Tetragonal Fe2Pd4GeSi from first principles

This crystal was derived from Fe2Co4GeSi (P4/mmm; itself made from Co2FeSi by substitution) by replacing Co by Pd.

VASP relaxed the cell in LDA, with PBE PAW potentials (Si, Fe, Ge_d, Pd), a 500 eV cutoff, Gaussian smearing of 0.1 eV. That geometry also served for all-electron PBE (FLEUR).

Computing times, on virtual CPUs of a shared server
Method | k-points | One run
LDA (VASP) | 10×10×6 | not given
PBE (FLEUR) | 10×10×6 | 11 min on 8 CPUs
One run is the wall time to compute the 8-atom cell from scratch, at fixed geometry with those k-points, plus any analysis of its bands, orbitals and charges, which differs between methods.

A machine-learned potential finds that this structure, once disturbed, distorts and gains at least 65 meV per atom. The density of states is a broadened average over interpolated bands, and can be 20% or more from the value at the Fermi level itself. Bulk Fe2Pd4GeSi was computed with parallel spins. At its relaxed geometry under LDA, one antiparallel start ends about 25 meV per magnetic atom lower, so the moment, gap and stability given are not the ground state's.

data_Fe2Pd4GeSi
_symmetry_space_group_name_H-M 'P4/mmm'
_symmetry_Int_Tables_number 123
_cell_length_a 3.778
_cell_length_b 3.778
_cell_length_c 7.342
_cell_angle_alpha 90
_cell_angle_beta 90
_cell_angle_gamma 90
loop_
_atom_site_label
_atom_site_fract_x
_atom_site_fract_y
_atom_site_fract_z
Si1 0 0 0.5
Fe1 0 0 0
Fe2 0.5 0.5 0.5
Pd1 0 0.5 0.2569
Ge1 0.5 0.5 0

Property | Method and value
Formation energy (eV/atom) | LDA gives −0.235
Spin moment per atom (μB) | LDA gives 0.68, PBE gives 0.73
Volume per atom (Å³) | LDA gives 13.10
Density of states at E_F (states/eV per atom) | LDA gives 1.05, PBE gives 0.93

It has no band gap in LDA, and the states at the Fermi level are mainly Fe d and Pd d. LDA in the program GPAW has no result, as it didn't converge within the allowed steps. Local-orbital PBE in the program CP2K has no result, as it didn't converge within the allowed steps.